Relaxed structures: Mo2STe3

Biaxial strain was applied to Mo2STe3 in the (0001) plane. Positive strain is tensile. Indices refer to the conventional cell of the ordered crystal (P-3m1). The atoms and the rest of the lattice relaxed, so that the only stress is the imposed one.

Mo2STe3 (P-3m1), relaxed in r2SCAN+rVV10 (our DFT code):
{"group": "P-3m1", "cell": {"a": 3.444, "c": 27.581}, "sites": [["Mo", "2d", "1/3", "2/3", 0.3696], ["Mo", "2d", "1/3", "2/3", 0.8927], ["S", "2d", "1/3", "2/3", 0.0551], ["Te", "2d", "1/3", "2/3", 0.1745], ["Te", "2d", "1/3", "2/3", 0.564], ["Te", "2d", "1/3", "2/3", 0.6968]]}

Mo2STe3 (P-3m1), relaxed in rVV10 (our DFT code):
{"group": "P-3m1", "cell": {"a": 3.498, "c": 27.629}, "sites": [["Mo", "2d", "1/3", "2/3", 0.3692], ["Mo", "2d", "1/3", "2/3", 0.8937], ["S", "2d", "1/3", "2/3", 0.0538], ["Te", "2d", "1/3", "2/3", 0.1746], ["Te", "2d", "1/3", "2/3", 0.5633], ["Te", "2d", "1/3", "2/3", 0.6982]]}

Mo2STe3 (P-3m1), relaxed in LDA (VASP):
{"group": "P-3m1", "cell": {"a": 3.386, "c": 26.783}, "sites": [["Mo", "2d", "1/3", "2/3", 0.3695], ["Mo", "2d", "1/3", "2/3", 0.8929], ["S", "2d", "1/3", "2/3", 0.0537], ["Te", "2d", "1/3", "2/3", 0.1766], ["Te", "2d", "1/3", "2/3", 0.5619], ["Te", "2d", "1/3", "2/3", 0.6991]]}

Mo2STe3 (P-3m1), relaxed in BEEF-vdW (VASP):
{"group": "P-3m1", "cell": {"a": 3.471, "c": 28.619}, "sites": [["Mo", "2d", "1/3", "2/3", 0.3704], ["Mo", "2d", "1/3", "2/3", 0.89], ["S", "2d", "1/3", "2/3", 0.0594], ["Te", "2d", "1/3", "2/3", 0.1755], ["Te", "2d", "1/3", "2/3", 0.5649], ["Te", "2d", "1/3", "2/3", 0.6944]]}

Mo2STe3 (P-3m1), -1% biaxial strain in the (0001) plane, relaxed in r2SCAN+rVV10 (our DFT code):
{"group": "P-3m1", "cell": {"a": 3.41, "c": 27.723}, "sites": [["Mo", "2d", "1/3", "2/3", 0.3695], ["Mo", "2d", "1/3", "2/3", 0.8928], ["S", "2d", "1/3", "2/3", 0.0549], ["Te", "2d", "1/3", "2/3", 0.1746], ["Te", "2d", "1/3", "2/3", 0.5639], ["Te", "2d", "1/3", "2/3", 0.697]]}

Mo2STe3 (P-3m1), -1% biaxial strain in the (0001) plane, relaxed in rVV10 (our DFT code):
{"group": "P-3m1", "cell": {"a": 3.463, "c": 27.78}, "sites": [["Mo", "2d", "1/3", "2/3", 0.3692], ["Mo", "2d", "1/3", "2/3", 0.8938], ["S", "2d", "1/3", "2/3", 0.0536], ["Te", "2d", "1/3", "2/3", 0.1746], ["Te", "2d", "1/3", "2/3", 0.5632], ["Te", "2d", "1/3", "2/3", 0.6984]]}

Mo2STe3 (P-3m1), -1% biaxial strain in the (0001) plane, relaxed in LDA (VASP):
{"group": "P-3m1", "cell": {"a": 3.352, "c": 26.924}, "sites": [["Mo", "2d", "1/3", "2/3", 0.3694], ["Mo", "2d", "1/3", "2/3", 0.8931], ["S", "2d", "1/3", "2/3", 0.0534], ["Te", "2d", "1/3", "2/3", 0.1766], ["Te", "2d", "1/3", "2/3", 0.5618], ["Te", "2d", "1/3", "2/3", 0.6993]]}

Mo2STe3 (P-3m1), -1% biaxial strain in the (0001) plane, relaxed in BEEF-vdW (VASP):
{"group": "P-3m1", "cell": {"a": 3.436, "c": 28.758}, "sites": [["Mo", "2d", "1/3", "2/3", 0.3704], ["Mo", "2d", "1/3", "2/3", 0.89], ["S", "2d", "1/3", "2/3", 0.0593], ["Te", "2d", "1/3", "2/3", 0.1756], ["Te", "2d", "1/3", "2/3", 0.5647], ["Te", "2d", "1/3", "2/3", 0.6945]]}

Mo2STe3 (P-3m1), -2% biaxial strain in the (0001) plane, relaxed in r2SCAN+rVV10 (our DFT code):
{"group": "P-3m1", "cell": {"a": 3.375, "c": 27.865}, "sites": [["Mo", "2d", "1/3", "2/3", 0.3695], ["Mo", "2d", "1/3", "2/3", 0.8928], ["S", "2d", "1/3", "2/3", 0.0548], ["Te", "2d", "1/3", "2/3", 0.1747], ["Te", "2d", "1/3", "2/3", 0.5638], ["Te", "2d", "1/3", "2/3", 0.6972]]}

Mo2STe3 (P-3m1), -2% biaxial strain in the (0001) plane, relaxed in rVV10 (our DFT code):
{"group": "P-3m1", "cell": {"a": 3.428, "c": 27.937}, "sites": [["Mo", "2d", "1/3", "2/3", 0.369], ["Mo", "2d", "1/3", "2/3", 0.8939], ["S", "2d", "1/3", "2/3", 0.0535], ["Te", "2d", "1/3", "2/3", 0.1747], ["Te", "2d", "1/3", "2/3", 0.5632], ["Te", "2d", "1/3", "2/3", 0.6986]]}

Mo2STe3 (P-3m1), -2% biaxial strain in the (0001) plane, relaxed in LDA (VASP):
{"group": "P-3m1", "cell": {"a": 3.318, "c": 27.063}, "sites": [["Mo", "2d", "1/3", "2/3", 0.3694], ["Mo", "2d", "1/3", "2/3", 0.8932], ["S", "2d", "1/3", "2/3", 0.0531], ["Te", "2d", "1/3", "2/3", 0.1766], ["Te", "2d", "1/3", "2/3", 0.5617], ["Te", "2d", "1/3", "2/3", 0.6995]]}

Mo2STe3 (P-3m1), -2% biaxial strain in the (0001) plane, relaxed in BEEF-vdW (VASP):
{"group": "P-3m1", "cell": {"a": 3.402, "c": 28.897}, "sites": [["Mo", "2d", "1/3", "2/3", 0.3703], ["Mo", "2d", "1/3", "2/3", 0.89], ["S", "2d", "1/3", "2/3", 0.0592], ["Te", "2d", "1/3", "2/3", 0.1757], ["Te", "2d", "1/3", "2/3", 0.5646], ["Te", "2d", "1/3", "2/3", 0.6947]]}

Mo2STe3 (P-3m1), -3% biaxial strain in the (0001) plane, relaxed in r2SCAN+rVV10 (our DFT code):
{"group": "P-3m1", "cell": {"a": 3.341, "c": 28.008}, "sites": [["Mo", "2d", "1/3", "2/3", 0.3694], ["Mo", "2d", "1/3", "2/3", 0.8928], ["S", "2d", "1/3", "2/3", 0.0546], ["Te", "2d", "1/3", "2/3", 0.1748], ["Te", "2d", "1/3", "2/3", 0.5636], ["Te", "2d", "1/3", "2/3", 0.6975]]}

Mo2STe3 (P-3m1), -3% biaxial strain in the (0001) plane, relaxed in rVV10 (our DFT code):
{"group": "P-3m1", "cell": {"a": 3.393, "c": 28.087}, "sites": [["Mo", "2d", "1/3", "2/3", 0.3691], ["Mo", "2d", "1/3", "2/3", 0.894], ["S", "2d", "1/3", "2/3", 0.0532], ["Te", "2d", "1/3", "2/3", 0.1747], ["Te", "2d", "1/3", "2/3", 0.5631], ["Te", "2d", "1/3", "2/3", 0.6988]]}

Mo2STe3 (P-3m1), -3% biaxial strain in the (0001) plane, relaxed in LDA (VASP):
{"group": "P-3m1", "cell": {"a": 3.284, "c": 27.213}, "sites": [["Mo", "2d", "1/3", "2/3", 0.3693], ["Mo", "2d", "1/3", "2/3", 0.8934], ["S", "2d", "1/3", "2/3", 0.0528], ["Te", "2d", "1/3", "2/3", 0.1766], ["Te", "2d", "1/3", "2/3", 0.5616], ["Te", "2d", "1/3", "2/3", 0.6998]]}

Mo2STe3 (P-3m1), -3% biaxial strain in the (0001) plane, relaxed in BEEF-vdW (VASP):
{"group": "P-3m1", "cell": {"a": 3.367, "c": 29.034}, "sites": [["Mo", "2d", "1/3", "2/3", 0.3704], ["Mo", "2d", "1/3", "2/3", 0.8898], ["S", "2d", "1/3", "2/3", 0.0592], ["Te", "2d", "1/3", "2/3", 0.1761], ["Te", "2d", "1/3", "2/3", 0.5644], ["Te", "2d", "1/3", "2/3", 0.6948]]}

Mo2STe3 (P-3m1), -3% biaxial strain in the (0001) plane, other dimensions held, relaxed in r2SCAN+rVV10 (our DFT code):
{"group": "P-3m1", "cell": {"a": 3.341, "c": 27.584}, "sites": [["Mo", "2d", "1/3", "2/3", 0.3694], ["Mo", "2d", "1/3", "2/3", 0.893], ["S", "2d", "1/3", "2/3", 0.0538], ["Te", "2d", "1/3", "2/3", 0.1756], ["Te", "2d", "1/3", "2/3", 0.5628], ["Te", "2d", "1/3", "2/3", 0.6984]]}

Mo2STe3 (P-3m1), -3% biaxial strain in the (0001) plane, other dimensions held, relaxed in rVV10 (our DFT code):
{"group": "P-3m1", "cell": {"a": 3.393, "c": 27.63}, "sites": [["Mo", "2d", "1/3", "2/3", 0.369], ["Mo", "2d", "1/3", "2/3", 0.894], ["S", "2d", "1/3", "2/3", 0.0525], ["Te", "2d", "1/3", "2/3", 0.1757], ["Te", "2d", "1/3", "2/3", 0.5621], ["Te", "2d", "1/3", "2/3", 0.6997]]}

Mo2STe3 (P-3m1), -3% biaxial strain in the (0001) plane, other dimensions held, relaxed in LDA (VASP):
{"group": "P-3m1", "cell": {"a": 3.284, "c": 26.787}, "sites": [["Mo", "2d", "1/3", "2/3", 0.3692], ["Mo", "2d", "1/3", "2/3", 0.8933], ["S", "2d", "1/3", "2/3", 0.0521], ["Te", "2d", "1/3", "2/3", 0.1777], ["Te", "2d", "1/3", "2/3", 0.5607], ["Te", "2d", "1/3", "2/3", 0.7008]]}

Mo2STe3 (P-3m1), -3% biaxial strain in the (0001) plane, other dimensions held, relaxed in BEEF-vdW (VASP):
{"group": "P-3m1", "cell": {"a": 3.367, "c": 28.615}, "sites": [["Mo", "2d", "1/3", "2/3", 0.3699], ["Mo", "2d", "1/3", "2/3", 0.8912], ["S", "2d", "1/3", "2/3", 0.0572], ["Te", "2d", "1/3", "2/3", 0.1756], ["Te", "2d", "1/3", "2/3", 0.564], ["Te", "2d", "1/3", "2/3", 0.6963]]}
